Trigonal Bi3Fe3S8 from first principles

This crystal was derived from Ru3Fe3S8 (R-3m; itself made from Fe3O4 by substitution) by replacing Ru by Bi.

How was it computed?
We optimised the atoms and lattice with plane-wave PBE in VASP, keeping the symmetry. We then ran r2SCAN+rVV10 (VASP) on the result. For comparison we relaxed it with the machine-learned potential MACE-MPA-0.

Computing times, on virtual CPUs of a shared server
Method | k-points | One run
PBE (VASP) | 6×6×6 | 3 min on 16 CPUs
r2SCAN+rVV10 (VASP) | 6×6×6 | 5.9 min on 16 CPUs
MACE-MPA-0 | n/a | under 1 s on 1 CPU
One run is the wall time to compute the 14-atom cell from scratch, at fixed geometry with those k-points, plus any analysis of its bands, orbitals and charges, which differs between methods.

The density of states is a broadened average over interpolated bands, and can be 20% or more from the value at the Fermi level itself. The formation energy's elemental references include the S8 molecule. The spins were started parallel, and another order may lie lower.

Where are the atoms?
{"space_group": "R-3m (No. 166, hexagonal axes)", "abc_angstrom": [7.705, 7.705, 18.878], "angles": [90, 90, 120], "sites": [["S", "18h", 0.1714, 0.3428, 0.093], ["S", "6c", 0, 0, 0.2424], ["Fe", "6c", 0, 0, 0.121], ["Fe", "3b", 0, 0, 0.5], ["Bi", "9e", 0, 0.5, 0]]}

What does the calculation predict?
Formation energy (eV/atom): PBE gives −0.193, MACE-MPA-0 gives −0.222
Spin moment per atom (μB): PBE gives 0.92, r2SCAN+rVV10 gives 0.93
Volume per atom (Å³): PBE gives 23.11, MACE-MPA-0 gives 22.06
Bulk modulus (GPa): MACE-MPA-0 gives 52
Density of states within 0.4 eV of E_F (states/eV per atom): PBE gives 0.70, r2SCAN+rVV10 gives 0.44

It has no band gap in PBE, and the states at the Fermi level are mainly Fe d.

What is known of its stability?
At 0 K, MACE-MPA-0 finds no imaginary vibration at the zone centre.